Relaxed structures: Ge2SbGaTe5

The Ge and Sb atoms of Ge2SbGaTe5 were arranged in different patterns on the sites that they share. All patterns used one cell of 18 atoms with 6 of these sites, and the atoms and the lattice relaxed.

Ge2SbGaTe5 (P3m1), P3m1 order with 20% unlike pairs, relaxed in rev-vdW-DF2 (VASP):
{"group": "P3m1", "cell": {"a": 4.195, "c": 16.768}, "sites": [["Ga", "1a", 0, 0, 0.324], ["Ge", "1b", "1/3", "2/3", 0.9014], ["Ge", "1c", "2/3", "1/3", 0.1105], ["Sb", "1a", 0, 0, 0.6756], ["Te", "1a", 0, 0, 0.0046], ["Te", "1b", "1/3", "2/3", 0.2093], ["Te", "1b", "1/3", "2/3", 0.5697], ["Te", "1c", "2/3", "1/3", 0.4058], ["Te", "1c", "2/3", "1/3", 0.799]]}

Ge2SbGaTe5 (P3m1), P3m1 order with 40% unlike pairs, relaxed in rev-vdW-DF2 (VASP):
{"group": "P3m1", "cell": {"a": 4.176, "c": 17.067}, "sites": [["Ga", "1a", 0, 0, 0.3312], ["Ge", "1a", 0, 0, 0.6612], ["Ge", "1c", "2/3", "1/3", 0.1181], ["Sb", "1b", "1/3", "2/3", 0.894], ["Te", "1a", 0, 0, 0.0105], ["Te", "1b", "1/3", "2/3", 0.2136], ["Te", "1b", "1/3", "2/3", 0.5751], ["Te", "1c", "2/3", "1/3", 0.4102], ["Te", "1c", "2/3", "1/3", 0.786]]}

Ge2SbGaTe5 (P3m1), P3m1 order with 30% unlike pairs, relaxed in rev-vdW-DF2 (VASP):
{"group": "P3m1", "cell": {"a": 4.175, "c": 34.246}, "sites": [["Ga", "1a", 0, 0, 0.1664], ["Ga", "1a", 0, 0, 0.6677], ["Ge", "1a", 0, 0, 0.3312], ["Ge", "1a", 0, 0, 0.8323], ["Ge", "1b", "1/3", "2/3", 0.439], ["Ge", "1c", "2/3", "1/3", 0.06], ["Sb", "1b", "1/3", "2/3", 0.9483], ["Sb", "1c", "2/3", "1/3", 0.5532], ["Te", "1a", 0, 0, 0.0064], ["Te", "1a", 0, 0, 0.4985], ["Te", "1b", "1/3", "2/3", 0.1075], ["Te", "1b", "1/3", "2/3", 0.2886], ["Te", "1b", "1/3", "2/3", 0.61], ["Te", "1b", "1/3", "2/3", 0.7893], ["Te", "1c", "2/3", "1/3", 0.2056], ["Te", "1c", "2/3", "1/3", 0.3946], ["Te", "1c", "2/3", "1/3", 0.7071], ["Te", "1c", "2/3", "1/3", 0.8944]]}

Ge2SbGaTe5 (P3m1), P3m1 order with 10% unlike pairs, relaxed in rev-vdW-DF2 (VASP):
{"group": "P3m1", "cell": {"a": 4.164, "c": 34.247}, "sites": [["Ga", "1a", 0, 0, 0.1755], ["Ga", "1a", 0, 0, 0.6576], ["Ge", "1a", 0, 0, 0.341], ["Ge", "1a", 0, 0, 0.8229], ["Ge", "1b", "1/3", "2/3", 0.4481], ["Ge", "1c", "2/3", "1/3", 0.5527], ["Sb", "1b", "1/3", "2/3", 0.9396], ["Sb", "1c", "2/3", "1/3", 0.0601], ["Te", "1a", 0, 0, 0.5053], ["Te", "1a", 0, 0, 0.9991], ["Te", "1b", "1/3", "2/3", 0.1134], ["Te", "1b", "1/3", "2/3", 0.2979], ["Te", "1b", "1/3", "2/3", 0.6045], ["Te", "1b", "1/3", "2/3", 0.7801], ["Te", "1c", "2/3", "1/3", 0.2144], ["Te", "1c", "2/3", "1/3", 0.403], ["Te", "1c", "2/3", "1/3", 0.6988], ["Te", "1c", "2/3", "1/3", 0.8861]]}
